Relaxed structures: Sn2GeSi5

Biaxial strain was applied to Sn2GeSi5 in the (0001) plane. Positive strain is tensile. Indices refer to the conventional cell of the ordered crystal (P3m1). The atoms and the rest of the lattice relaxed, so that the only stress is the imposed one.

Sn2GeSi5 (P3m1), relaxed in TPSS (VASP):
{"group": "P3m1", "cell": {"a": 4.074, "c": 13.504}, "sites": [["Ge", "1b", "1/3", "2/3", 0.7275], ["Si", "1b", "1/3", "2/3", 0.0138], ["Si", "1b", "1/3", "2/3", 0.5475], ["Si", "1c", "2/3", "1/3", 0.2816], ["Si", "1c", "2/3", "1/3", 0.785], ["Si", "1c", "2/3", "1/3", 0.9614], ["Sn", "1b", "1/3", "2/3", 0.2086], ["Sn", "1c", "2/3", "1/3", 0.4746]]}

Sn2GeSi5 (P3m1), relaxed in OFR2 (VASP):
{"group": "P3m1", "cell": {"a": 4.034, "c": 13.382}, "sites": [["Ge", "1b", "1/3", "2/3", 0.7268], ["Si", "1b", "1/3", "2/3", 0.0149], ["Si", "1b", "1/3", "2/3", 0.5471], ["Si", "1c", "2/3", "1/3", 0.2817], ["Si", "1c", "2/3", "1/3", 0.7844], ["Si", "1c", "2/3", "1/3", 0.9615], ["Sn", "1b", "1/3", "2/3", 0.2092], ["Sn", "1c", "2/3", "1/3", 0.4744]]}

Sn2GeSi5 (P3m1), relaxed in HISS+SOC (our DFT code):
{"group": "P3m1", "cell": {"a": 4.029, "c": 13.356}, "sites": [["Ge", "1b", "1/3", "2/3", 0.7262], ["Si", "1b", "1/3", "2/3", 0.0157], ["Si", "1b", "1/3", "2/3", 0.5463], ["Si", "1c", "2/3", "1/3", 0.2817], ["Si", "1c", "2/3", "1/3", 0.7841], ["Si", "1c", "2/3", "1/3", 0.9616], ["Sn", "1b", "1/3", "2/3", 0.2099], ["Sn", "1c", "2/3", "1/3", 0.4745]]}

Sn2GeSi5 (P3m1), -1.6% biaxial strain in the (0001) plane, relaxed in r2SCAN (our DFT code):
{"group": "P3m1", "cell": {"a": 3.987, "c": 13.512}, "sites": [["Ge", "1b", "1/3", "2/3", 0.7264], ["Si", "1b", "1/3", "2/3", 0.0151], ["Si", "1b", "1/3", "2/3", 0.5484], ["Si", "1c", "2/3", "1/3", 0.2827], ["Si", "1c", "2/3", "1/3", 0.7849], ["Si", "1c", "2/3", "1/3", 0.9608], ["Sn", "1b", "1/3", "2/3", 0.2081], ["Sn", "1c", "2/3", "1/3", 0.4737]]}

Sn2GeSi5 (P3m1), -1.6% biaxial strain in the (0001) plane, relaxed in PBEsol (our DFT code):
{"group": "P3m1", "cell": {"a": 3.974, "c": 13.48}, "sites": [["Ge", "1b", "1/3", "2/3", 0.7274], ["Si", "1b", "1/3", "2/3", 0.0142], ["Si", "1b", "1/3", "2/3", 0.5493], ["Si", "1c", "2/3", "1/3", 0.2826], ["Si", "1c", "2/3", "1/3", 0.7854], ["Si", "1c", "2/3", "1/3", 0.961], ["Sn", "1b", "1/3", "2/3", 0.2068], ["Sn", "1c", "2/3", "1/3", 0.4733]]}

Sn2GeSi5 (P3m1), -1.6% biaxial strain in the (0001) plane, relaxed in TPSS (VASP):
{"group": "P3m1", "cell": {"a": 4.009, "c": 13.586}, "sites": [["Ge", "1b", "1/3", "2/3", 0.7274], ["Si", "1b", "1/3", "2/3", 0.0138], ["Si", "1b", "1/3", "2/3", 0.549], ["Si", "1c", "2/3", "1/3", 0.2825], ["Si", "1c", "2/3", "1/3", 0.7859], ["Si", "1c", "2/3", "1/3", 0.9608], ["Sn", "1b", "1/3", "2/3", 0.207], ["Sn", "1c", "2/3", "1/3", 0.4736]]}

Sn2GeSi5 (P3m1), -1.6% biaxial strain in the (0001) plane, relaxed in OFR2 (VASP):
{"group": "P3m1", "cell": {"a": 3.969, "c": 13.463}, "sites": [["Ge", "1b", "1/3", "2/3", 0.7267], ["Si", "1b", "1/3", "2/3", 0.015], ["Si", "1b", "1/3", "2/3", 0.5485], ["Si", "1c", "2/3", "1/3", 0.2827], ["Si", "1c", "2/3", "1/3", 0.7851], ["Si", "1c", "2/3", "1/3", 0.9609], ["Sn", "1b", "1/3", "2/3", 0.2076], ["Sn", "1c", "2/3", "1/3", 0.4734]]}

Sn2GeSi5 (P3m1), -1.6% biaxial strain in the (0001) plane, relaxed in HSE06 (our DFT code):
{"group": "P3m1", "cell": {"a": 3.984, "c": 13.493}, "sites": [["Ge", "1b", "1/3", "2/3", 0.7263], ["Si", "1b", "1/3", "2/3", 0.0155], ["Si", "1b", "1/3", "2/3", 0.5478], ["Si", "1c", "2/3", "1/3", 0.2825], ["Si", "1c", "2/3", "1/3", 0.7849], ["Si", "1c", "2/3", "1/3", 0.961], ["Sn", "1b", "1/3", "2/3", 0.2083], ["Sn", "1c", "2/3", "1/3", 0.4737]]}

Sn2GeSi5 (P3m1), -1.6% biaxial strain in the (0001) plane, relaxed in HISS+SOC (our DFT code):
{"group": "P3m1", "cell": {"a": 3.964, "c": 13.428}, "sites": [["Ge", "1b", "1/3", "2/3", 0.726], ["Si", "1b", "1/3", "2/3", 0.0159], ["Si", "1b", "1/3", "2/3", 0.5476], ["Si", "1c", "2/3", "1/3", 0.2826], ["Si", "1c", "2/3", "1/3", 0.7847], ["Si", "1c", "2/3", "1/3", 0.961], ["Sn", "1b", "1/3", "2/3", 0.2086], ["Sn", "1c", "2/3", "1/3", 0.4737]]}

Sn2GeSi5 (P3m1), -0.8% biaxial strain in the (0001) plane, relaxed in r2SCAN (our DFT code):
{"group": "P3m1", "cell": {"a": 4.019, "c": 13.475}, "sites": [["Ge", "1b", "1/3", "2/3", 0.7264], ["Si", "1b", "1/3", "2/3", 0.0151], ["Si", "1b", "1/3", "2/3", 0.5477], ["Si", "1c", "2/3", "1/3", 0.2822], ["Si", "1c", "2/3", "1/3", 0.7846], ["Si", "1c", "2/3", "1/3", 0.9611], ["Sn", "1b", "1/3", "2/3", 0.2088], ["Sn", "1c", "2/3", "1/3", 0.4741]]}

Sn2GeSi5 (P3m1), -0.8% biaxial strain in the (0001) plane, relaxed in PBEsol (our DFT code):
{"group": "P3m1", "cell": {"a": 4.007, "c": 13.433}, "sites": [["Ge", "1b", "1/3", "2/3", 0.7276], ["Si", "1b", "1/3", "2/3", 0.014], ["Si", "1b", "1/3", "2/3", 0.5485], ["Si", "1c", "2/3", "1/3", 0.2821], ["Si", "1c", "2/3", "1/3", 0.785], ["Si", "1c", "2/3", "1/3", 0.9614], ["Sn", "1b", "1/3", "2/3", 0.2076], ["Sn", "1c", "2/3", "1/3", 0.4738]]}

Sn2GeSi5 (P3m1), -0.8% biaxial strain in the (0001) plane, relaxed in TPSS (VASP):
{"group": "P3m1", "cell": {"a": 4.041, "c": 13.543}, "sites": [["Ge", "1b", "1/3", "2/3", 0.7275], ["Si", "1b", "1/3", "2/3", 0.0138], ["Si", "1b", "1/3", "2/3", 0.5483], ["Si", "1c", "2/3", "1/3", 0.282], ["Si", "1c", "2/3", "1/3", 0.7854], ["Si", "1c", "2/3", "1/3", 0.9611], ["Sn", "1b", "1/3", "2/3", 0.2078], ["Sn", "1c", "2/3", "1/3", 0.4741]]}

Sn2GeSi5 (P3m1), -0.8% biaxial strain in the (0001) plane, relaxed in OFR2 (VASP):
{"group": "P3m1", "cell": {"a": 4.002, "c": 13.421}, "sites": [["Ge", "1b", "1/3", "2/3", 0.7267], ["Si", "1b", "1/3", "2/3", 0.015], ["Si", "1b", "1/3", "2/3", 0.5478], ["Si", "1c", "2/3", "1/3", 0.2822], ["Si", "1c", "2/3", "1/3", 0.7847], ["Si", "1c", "2/3", "1/3", 0.9612], ["Sn", "1b", "1/3", "2/3", 0.2084], ["Sn", "1c", "2/3", "1/3", 0.4739]]}

Sn2GeSi5 (P3m1), -0.8% biaxial strain in the (0001) plane, relaxed in HSE06 (our DFT code):
{"group": "P3m1", "cell": {"a": 4.017, "c": 13.455}, "sites": [["Ge", "1b", "1/3", "2/3", 0.7264], ["Si", "1b", "1/3", "2/3", 0.0154], ["Si", "1b", "1/3", "2/3", 0.5472], ["Si", "1c", "2/3", "1/3", 0.2821], ["Si", "1c", "2/3", "1/3", 0.7846], ["Si", "1c", "2/3", "1/3", 0.9613], ["Sn", "1b", "1/3", "2/3", 0.209], ["Sn", "1c", "2/3", "1/3", 0.4741]]}

Sn2GeSi5 (P3m1), -0.8% biaxial strain in the (0001) plane, relaxed in HISS+SOC (our DFT code):
{"group": "P3m1", "cell": {"a": 3.996, "c": 13.391}, "sites": [["Ge", "1b", "1/3", "2/3", 0.7261], ["Si", "1b", "1/3", "2/3", 0.0157], ["Si", "1b", "1/3", "2/3", 0.547], ["Si", "1c", "2/3", "1/3", 0.2821], ["Si", "1c", "2/3", "1/3", 0.7844], ["Si", "1c", "2/3", "1/3", 0.9613], ["Sn", "1b", "1/3", "2/3", 0.2093], ["Sn", "1c", "2/3", "1/3", 0.4741]]}

Sn2GeSi5 (P3m1), +0.8% biaxial strain in the (0001) plane, relaxed in r2SCAN (our DFT code):
{"group": "P3m1", "cell": {"a": 4.084, "c": 13.404}, "sites": [["Ge", "1b", "1/3", "2/3", 0.7267], ["Si", "1b", "1/3", "2/3", 0.0149], ["Si", "1b", "1/3", "2/3", 0.5464], ["Si", "1c", "2/3", "1/3", 0.2814], ["Si", "1c", "2/3", "1/3", 0.784], ["Si", "1c", "2/3", "1/3", 0.9616], ["Sn", "1b", "1/3", "2/3", 0.2101], ["Sn", "1c", "2/3", "1/3", 0.475]]}

Sn2GeSi5 (P3m1), +0.8% biaxial strain in the (0001) plane, relaxed in PBEsol (our DFT code):
{"group": "P3m1", "cell": {"a": 4.071, "c": 13.351}, "sites": [["Ge", "1b", "1/3", "2/3", 0.7277], ["Si", "1b", "1/3", "2/3", 0.0139], ["Si", "1b", "1/3", "2/3", 0.5471], ["Si", "1c", "2/3", "1/3", 0.2812], ["Si", "1c", "2/3", "1/3", 0.7842], ["Si", "1c", "2/3", "1/3", 0.962], ["Sn", "1b", "1/3", "2/3", 0.2091], ["Sn", "1c", "2/3", "1/3", 0.4747]]}

Sn2GeSi5 (P3m1), +0.8% biaxial strain in the (0001) plane, relaxed in TPSS (VASP):
{"group": "P3m1", "cell": {"a": 4.107, "c": 13.468}, "sites": [["Ge", "1b", "1/3", "2/3", 0.7275], ["Si", "1b", "1/3", "2/3", 0.0139], ["Si", "1b", "1/3", "2/3", 0.5468], ["Si", "1c", "2/3", "1/3", 0.2811], ["Si", "1c", "2/3", "1/3", 0.7847], ["Si", "1c", "2/3", "1/3", 0.9616], ["Sn", "1b", "1/3", "2/3", 0.2094], ["Sn", "1c", "2/3", "1/3", 0.475]]}

Sn2GeSi5 (P3m1), +0.8% biaxial strain in the (0001) plane, relaxed in OFR2 (VASP):
{"group": "P3m1", "cell": {"a": 4.066, "c": 13.347}, "sites": [["Ge", "1b", "1/3", "2/3", 0.7269], ["Si", "1b", "1/3", "2/3", 0.0148], ["Si", "1b", "1/3", "2/3", 0.5464], ["Si", "1c", "2/3", "1/3", 0.2813], ["Si", "1c", "2/3", "1/3", 0.784], ["Si", "1c", "2/3", "1/3", 0.9618], ["Sn", "1b", "1/3", "2/3", 0.2098], ["Sn", "1c", "2/3", "1/3", 0.4748]]}

Sn2GeSi5 (P3m1), +0.8% biaxial strain in the (0001) plane, relaxed in HSE06 (our DFT code):
{"group": "P3m1", "cell": {"a": 4.082, "c": 13.383}, "sites": [["Ge", "1b", "1/3", "2/3", 0.7267], ["Si", "1b", "1/3", "2/3", 0.0151], ["Si", "1b", "1/3", "2/3", 0.5459], ["Si", "1c", "2/3", "1/3", 0.2812], ["Si", "1c", "2/3", "1/3", 0.7841], ["Si", "1c", "2/3", "1/3", 0.9618], ["Sn", "1b", "1/3", "2/3", 0.2103], ["Sn", "1c", "2/3", "1/3", 0.4749]]}

Sn2GeSi5 (P3m1), +0.8% biaxial strain in the (0001) plane, relaxed in HISS+SOC (our DFT code):
{"group": "P3m1", "cell": {"a": 4.061, "c": 13.323}, "sites": [["Ge", "1b", "1/3", "2/3", 0.7263], ["Si", "1b", "1/3", "2/3", 0.0156], ["Si", "1b", "1/3", "2/3", 0.5457], ["Si", "1c", "2/3", "1/3", 0.2813], ["Si", "1c", "2/3", "1/3", 0.7838], ["Si", "1c", "2/3", "1/3", 0.9618], ["Sn", "1b", "1/3", "2/3", 0.2106], ["Sn", "1c", "2/3", "1/3", 0.4749]]}

Sn2GeSi5 (P3m1), +1.6% biaxial strain in the (0001) plane, relaxed in r2SCAN (our DFT code):
{"group": "P3m1", "cell": {"a": 4.116, "c": 13.373}, "sites": [["Ge", "1b", "1/3", "2/3", 0.7268], ["Si", "1b", "1/3", "2/3", 0.0149], ["Si", "1b", "1/3", "2/3", 0.5458], ["Si", "1c", "2/3", "1/3", 0.281], ["Si", "1c", "2/3", "1/3", 0.7837], ["Si", "1c", "2/3", "1/3", 0.9619], ["Sn", "1b", "1/3", "2/3", 0.2107], ["Sn", "1c", "2/3", "1/3", 0.4753]]}

Sn2GeSi5 (P3m1), +1.6% biaxial strain in the (0001) plane, relaxed in PBEsol (our DFT code):
{"group": "P3m1", "cell": {"a": 4.104, "c": 13.315}, "sites": [["Ge", "1b", "1/3", "2/3", 0.7278], ["Si", "1b", "1/3", "2/3", 0.0139], ["Si", "1b", "1/3", "2/3", 0.5463], ["Si", "1c", "2/3", "1/3", 0.2808], ["Si", "1c", "2/3", "1/3", 0.7839], ["Si", "1c", "2/3", "1/3", 0.9623], ["Sn", "1b", "1/3", "2/3", 0.2098], ["Sn", "1c", "2/3", "1/3", 0.4752]]}

Sn2GeSi5 (P3m1), +1.6% biaxial strain in the (0001) plane, relaxed in TPSS (VASP):
{"group": "P3m1", "cell": {"a": 4.139, "c": 13.435}, "sites": [["Ge", "1b", "1/3", "2/3", 0.7275], ["Si", "1b", "1/3", "2/3", 0.0139], ["Si", "1b", "1/3", "2/3", 0.5461], ["Si", "1c", "2/3", "1/3", 0.2807], ["Si", "1c", "2/3", "1/3", 0.7844], ["Si", "1c", "2/3", "1/3", 0.9619], ["Sn", "1b", "1/3", "2/3", 0.2101], ["Sn", "1c", "2/3", "1/3", 0.4754]]}

Sn2GeSi5 (P3m1), +1.6% biaxial strain in the (0001) plane, relaxed in OFR2 (VASP):
{"group": "P3m1", "cell": {"a": 4.098, "c": 13.314}, "sites": [["Ge", "1b", "1/3", "2/3", 0.727], ["Si", "1b", "1/3", "2/3", 0.0148], ["Si", "1b", "1/3", "2/3", 0.5458], ["Si", "1c", "2/3", "1/3", 0.2809], ["Si", "1c", "2/3", "1/3", 0.7837], ["Si", "1c", "2/3", "1/3", 0.9621], ["Sn", "1b", "1/3", "2/3", 0.2105], ["Sn", "1c", "2/3", "1/3", 0.4752]]}

Sn2GeSi5 (P3m1), +1.6% biaxial strain in the (0001) plane, relaxed in HSE06 (our DFT code):
{"group": "P3m1", "cell": {"a": 4.114, "c": 13.35}, "sites": [["Ge", "1b", "1/3", "2/3", 0.7268], ["Si", "1b", "1/3", "2/3", 0.015], ["Si", "1b", "1/3", "2/3", 0.5454], ["Si", "1c", "2/3", "1/3", 0.2808], ["Si", "1c", "2/3", "1/3", 0.7838], ["Si", "1c", "2/3", "1/3", 0.9621], ["Sn", "1b", "1/3", "2/3", 0.2108], ["Sn", "1c", "2/3", "1/3", 0.4753]]}

Sn2GeSi5 (P3m1), +1.6% biaxial strain in the (0001) plane, relaxed in HISS+SOC (our DFT code):
{"group": "P3m1", "cell": {"a": 4.093, "c": 13.291}, "sites": [["Ge", "1b", "1/3", "2/3", 0.7264], ["Si", "1b", "1/3", "2/3", 0.0155], ["Si", "1b", "1/3", "2/3", 0.5451], ["Si", "1c", "2/3", "1/3", 0.2809], ["Si", "1c", "2/3", "1/3", 0.7836], ["Si", "1c", "2/3", "1/3", 0.9621], ["Sn", "1b", "1/3", "2/3", 0.2112], ["Sn", "1c", "2/3", "1/3", 0.4752]]}

Sn2GeSi5 (P3m1), +1.6% biaxial strain in the (0001) plane, other dimensions held, relaxed in r2SCAN (our DFT code):
{"group": "P3m1", "cell": {"a": 4.116, "c": 13.438}, "sites": [["Ge", "1b", "1/3", "2/3", 0.7266], ["Si", "1b", "1/3", "2/3", 0.015], ["Si", "1b", "1/3", "2/3", 0.546], ["Si", "1c", "2/3", "1/3", 0.2811], ["Si", "1c", "2/3", "1/3", 0.7839], ["Si", "1c", "2/3", "1/3", 0.9617], ["Sn", "1b", "1/3", "2/3", 0.2106], ["Sn", "1c", "2/3", "1/3", 0.4752]]}

Sn2GeSi5 (P3m1), +1.6% biaxial strain in the (0001) plane, other dimensions held, relaxed in PBEsol (our DFT code):
{"group": "P3m1", "cell": {"a": 4.104, "c": 13.39}, "sites": [["Ge", "1b", "1/3", "2/3", 0.7275], ["Si", "1b", "1/3", "2/3", 0.0141], ["Si", "1b", "1/3", "2/3", 0.5465], ["Si", "1c", "2/3", "1/3", 0.281], ["Si", "1c", "2/3", "1/3", 0.7841], ["Si", "1c", "2/3", "1/3", 0.962], ["Sn", "1b", "1/3", "2/3", 0.2097], ["Sn", "1c", "2/3", "1/3", 0.475]]}

Sn2GeSi5 (P3m1), +1.6% biaxial strain in the (0001) plane, other dimensions held, relaxed in TPSS (VASP):
{"group": "P3m1", "cell": {"a": 4.139, "c": 13.503}, "sites": [["Ge", "1b", "1/3", "2/3", 0.7273], ["Si", "1b", "1/3", "2/3", 0.0141], ["Si", "1b", "1/3", "2/3", 0.5462], ["Si", "1c", "2/3", "1/3", 0.2809], ["Si", "1c", "2/3", "1/3", 0.7845], ["Si", "1c", "2/3", "1/3", 0.9616], ["Sn", "1b", "1/3", "2/3", 0.21], ["Sn", "1c", "2/3", "1/3", 0.4753]]}

Sn2GeSi5 (P3m1), +1.6% biaxial strain in the (0001) plane, other dimensions held, relaxed in OFR2 (VASP):
{"group": "P3m1", "cell": {"a": 4.098, "c": 13.383}, "sites": [["Ge", "1b", "1/3", "2/3", 0.7268], ["Si", "1b", "1/3", "2/3", 0.015], ["Si", "1b", "1/3", "2/3", 0.546], ["Si", "1c", "2/3", "1/3", 0.2811], ["Si", "1c", "2/3", "1/3", 0.7839], ["Si", "1c", "2/3", "1/3", 0.9618], ["Sn", "1b", "1/3", "2/3", 0.2104], ["Sn", "1c", "2/3", "1/3", 0.4751]]}

Sn2GeSi5 (P3m1), +1.6% biaxial strain in the (0001) plane, other dimensions held, relaxed in HSE06 (our DFT code):
{"group": "P3m1", "cell": {"a": 4.114, "c": 13.419}, "sites": [["Ge", "1b", "1/3", "2/3", 0.7266], ["Si", "1b", "1/3", "2/3", 0.0152], ["Si", "1b", "1/3", "2/3", 0.5456], ["Si", "1c", "2/3", "1/3", 0.281], ["Si", "1c", "2/3", "1/3", 0.7839], ["Si", "1c", "2/3", "1/3", 0.9619], ["Sn", "1b", "1/3", "2/3", 0.2107], ["Sn", "1c", "2/3", "1/3", 0.4752]]}

Sn2GeSi5 (P3m1), +1.6% biaxial strain in the (0001) plane, other dimensions held, relaxed in HISS+SOC (our DFT code):
{"group": "P3m1", "cell": {"a": 4.093, "c": 13.358}, "sites": [["Ge", "1b", "1/3", "2/3", 0.7262], ["Si", "1b", "1/3", "2/3", 0.0156], ["Si", "1b", "1/3", "2/3", 0.5453], ["Si", "1c", "2/3", "1/3", 0.2811], ["Si", "1c", "2/3", "1/3", 0.7837], ["Si", "1c", "2/3", "1/3", 0.9619], ["Sn", "1b", "1/3", "2/3", 0.211], ["Sn", "1c", "2/3", "1/3", 0.4751]]}
